Relaxed structures: FePO4

One point defect at a time was put into FePO4: O vacancy (site 3 of 4); Fe vacancy; Li interstitial. The perfect cell has 36 atoms. Its lattice was held, and the atoms relaxed.

FePO4 (P-1), spin-polarized, relaxed in r2SCAN:
{"group": "P-1", "cell": {"a": 5.267, "b": 5.318, "c": 6.337, "alpha": 74.11, "beta": 86.12, "gamma": 66.51}, "sites": [["Fe", "2i", 0.1958, 0.252, 0.2083], ["O", "2i", 0.0747, 0.9544, 0.2738], ["O", "2i", 0.0883, 0.3521, 0.8682], ["O", "2i", 0.2426, 0.2576, 0.5031], ["O", "2i", 0.4234, 0.866, 0.8532], ["P", "2i", 0.1724, 0.1262, 0.7324]]}

FePO4 (P-1), spin-polarized, relaxed in PBEsol:
{"group": "P-1", "cell": {"a": 5.335, "b": 5.411, "c": 6.362, "alpha": 74.98, "beta": 86.13, "gamma": 64.91}, "sites": [["Fe", "2i", 0.1883, 0.2494, 0.2095], ["O", "2i", 0.0683, 0.9626, 0.2661], ["O", "2i", 0.0833, 0.3522, 0.8687], ["O", "2i", 0.2319, 0.251, 0.5029], ["O", "2i", 0.4329, 0.8679, 0.8509], ["P", "2i", 0.1723, 0.1228, 0.7343]]}

A neutral O vacancy (site 3 of 4) in FePO4 (P-1), 36-atom cell, spin-polarized, relaxed in r2SCAN:
35
Lattice="-3.5039 3.2696 -6.0785 4.8527 -1.7056 -6.0763 -7.4428 -4.7903 -0.0871" pbc="T T T"
Fe -4.484 -1.679 -10.809
O -5.706 -3.024 -10.484
P 0.253 1.38 -10.509
O 1.214 -1.241 -9.14
O -0.341 1.101 -9.14
P -4.624 -1.393 -7.956
O -0.807 -1.862 -7.757
O -6.124 -1.782 -7.8
P 0.674 -1.477 -7.733
Fe -2.056 -3.203 -7.367
Fe -7.35 -3.128 -7.434
O -3.773 -2.46 -7.201
O 1.483 -2.553 -7.005
O -9.07 -2.433 -7.043
O -4.457 -0.079 -7.035
O -1.421 -5.017 -6.916
O 0.796 -0.147 -6.899
O -1.563 -3.162 -5.27
O -6.889 -3.045 -5.35
O -4.664 1.778 -5.305
O -2.291 -0.76 -5.239
O 2.983 -0.795 -5.17
O -7.611 -0.609 -5.08
Fe -4.005 -0.037 -4.883
Fe 1.26 -0.069 -4.809
P -1.474 -1.804 -4.478
P -6.757 -1.743 -4.484
O -5.282 -1.341 -4.519
O 0.001 -1.406 -4.435
O -5.789 -4.375 -3.09
O -7.252 -2.053 -3.087
O -2.038 -2.073 -3.096
P -6.365 -4.618 -1.696
O -0.4 -0.217 -1.689
Fe -1.646 -1.549 -1.295

A neutral O vacancy (site 3 of 4) in FePO4 (P-1), 36-atom cell, spin-polarized, relaxed in PBEsol:
35
Lattice="-3.4729 3.2793 -6.1364 4.9187 -1.5937 -6.1339 -7.6132 -4.9257 -0.017" pbc="T T T"
Fe -4.566 -1.709 -10.958
P 0.332 1.49 -10.607
O -5.796 -3.002 -10.541
O 1.18 -1.194 -9.203
O -0.22 1.204 -9.213
P -4.697 -1.405 -7.975
O -6.185 -1.844 -7.766
P 0.687 -1.426 -7.77
O -0.797 -1.832 -7.746
Fe -7.418 -3.184 -7.438
Fe -2.061 -3.161 -7.401
O -3.781 -2.458 -7.26
O 1.539 -2.491 -7.06
O -9.145 -2.514 -7.045
O -4.525 -0.089 -7.046
O -1.522 -5.007 -6.931
O 0.817 -0.081 -6.95
O -1.584 -3.17 -5.294
O -6.979 -3.126 -5.338
O -4.637 1.763 -5.336
O -2.37 -0.78 -5.242
O 2.983 -0.717 -5.205
O -7.74 -0.691 -5.051
Fe -4.081 -0.07 -4.888
Fe 1.248 -0.032 -4.851
O -5.368 -1.37 -4.57
P -6.835 -1.812 -4.481
P -1.494 -1.804 -4.502
O -0.024 -1.358 -4.512
O -5.992 -4.5 -3.059
O -7.275 -2.125 -3.059
O -1.999 -2.087 -3.089
O -0.389 -0.24 -1.659
P -6.526 -4.744 -1.642
Fe -1.647 -1.561 -1.286

A neutral Fe vacancy in FePO4 (P-1), 36-atom cell, spin-polarized, relaxed in r2SCAN (doubtful):
35
Lattice="-3.5039 3.2696 -6.0785 4.8527 -1.7056 -6.0763 -7.4428 -4.7903 -0.0871" pbc="T T T"
O 0.071 0.047 -11.376
O -5.817 -2.88 -10.703
P 0.178 1.371 -10.553
O 1.171 -1.183 -9.132
O -3.845 -1.017 -9.13
O -0.3 1.129 -9.137
O -5.947 -1.897 -7.867
P -4.481 -1.433 -7.817
O -0.812 -1.902 -7.735
P 0.658 -1.475 -7.729
Fe -7.293 -3.096 -7.426
Fe -1.988 -3.307 -7.255
O -3.693 -2.535 -7.085
O -9 -2.407 -7.076
O 1.522 -2.533 -7.046
O -4.499 -0.129 -6.916
O 0.765 -0.136 -6.89
O -1.744 -3.072 -5.453
O -6.921 -3.029 -5.259
O 2.905 -0.797 -5.202
O -2.341 -0.633 -5.201
O -7.646 -0.626 -4.915
Fe 1.183 -0.07 -4.84
Fe -4.09 -0.036 -4.84
P -1.545 -1.794 -4.586
O -0.058 -1.425 -4.559
P -6.773 -1.727 -4.364
O -5.267 -1.405 -4.386
O -5.821 -4.44 -3.151
O -2.038 -2.1 -3.171
O -7.224 -2.076 -2.92
P -6.34 -4.625 -1.724
O -0.369 -0.262 -1.651
Fe -1.65 -1.589 -1.372
O -6.174 -3.299 -0.943

A neutral Li interstitial in FePO4 (P-1), 36-atom cell, spin-polarized, relaxed in r2SCAN:
37
Lattice="-3.5039 3.2696 -6.0785 4.8527 -1.7056 -6.0763 -7.4428 -4.7903 -0.0871" pbc="T T T"
O 0.098 0.07 -11.348
Fe -4.462 -1.724 -10.935
O -5.778 -3.007 -10.454
P 0.2 1.391 -10.495
O 1.228 -1.167 -9.104
O -3.856 -1.098 -9.078
O -0.461 1.081 -9.141
Li -1.979 -0.272 -8.971
O -6.009 -1.783 -7.889
O -0.913 -1.7 -7.869
P -4.545 -1.396 -7.736
P 0.611 -1.423 -7.735
Fe -2.057 -3.205 -7.352
Fe -7.32 -3.055 -7.383
O 1.318 -2.581 -7.024
O -3.773 -2.477 -6.972
O -1.673 2.316 -6.955
O -1.452 -5.043 -6.909
O -4.47 -0.071 -6.886
O 0.742 -0.135 -6.857
O -1.556 -3.119 -5.316
O -6.818 -3.017 -5.337
O 2.925 -0.792 -5.167
O -2.216 -0.696 -5.175
O -7.51 -0.606 -5.193
Fe 1.217 -0.066 -4.792
Fe -3.959 -0.013 -4.841
P -6.714 -1.706 -4.481
P -1.463 -1.821 -4.447
O -5.233 -1.317 -4.417
O 0.033 -1.473 -4.345
O -5.854 -4.382 -3.067
O -2.071 -2.089 -3.079
O -7.278 -1.981 -3.096
P -6.421 -4.654 -1.678
O -0.456 -0.251 -1.646
Fe -1.761 -1.548 -1.259

A neutral Li interstitial in FePO4 (P-1), 36-atom cell, spin-polarized, relaxed in PBEsol:
37
Lattice="-3.4729 3.2793 -6.1364 4.9187 -1.5937 -6.1339 -7.6132 -4.9257 -0.017" pbc="T T T"
O 0.189 0.167 -11.445
Fe -4.56 -1.721 -10.976
P 0.272 1.494 -10.591
O -5.871 -2.99 -10.506
O 1.217 -1.117 -9.176
O -0.355 1.171 -9.212
O -3.937 -1.123 -9.135
Li -1.952 -0.27 -9.001
O -6.064 -1.861 -7.888
O -0.903 -1.675 -7.893
P -4.596 -1.423 -7.768
P 0.627 -1.373 -7.787
Fe -2.06 -3.18 -7.381
Fe -7.37 -3.121 -7.399
O -9.162 -2.556 -7.053
O 1.374 -2.512 -7.073
O -3.78 -2.485 -7.006
O -1.549 -5.036 -6.9
O -4.536 -0.087 -6.925
O 0.753 -0.063 -6.917
O -6.909 -3.097 -5.335
O -1.566 -3.124 -5.33
O -7.686 -0.702 -5.183
O -2.276 -0.703 -5.2
O 2.927 -0.715 -5.198
Fe -4.027 -0.052 -4.861
Fe 1.21 -0.019 -4.822
P -6.818 -1.769 -4.486
P -1.479 -1.802 -4.47
O -5.348 -1.32 -4.476
O 0.019 -1.425 -4.403
O -2.054 -2.073 -3.079
O -7.322 -2.048 -3.069
O -6.045 -4.484 -3.026
P -6.561 -4.772 -1.614
O -0.419 -0.29 -1.609
Fe -1.76 -1.549 -1.255
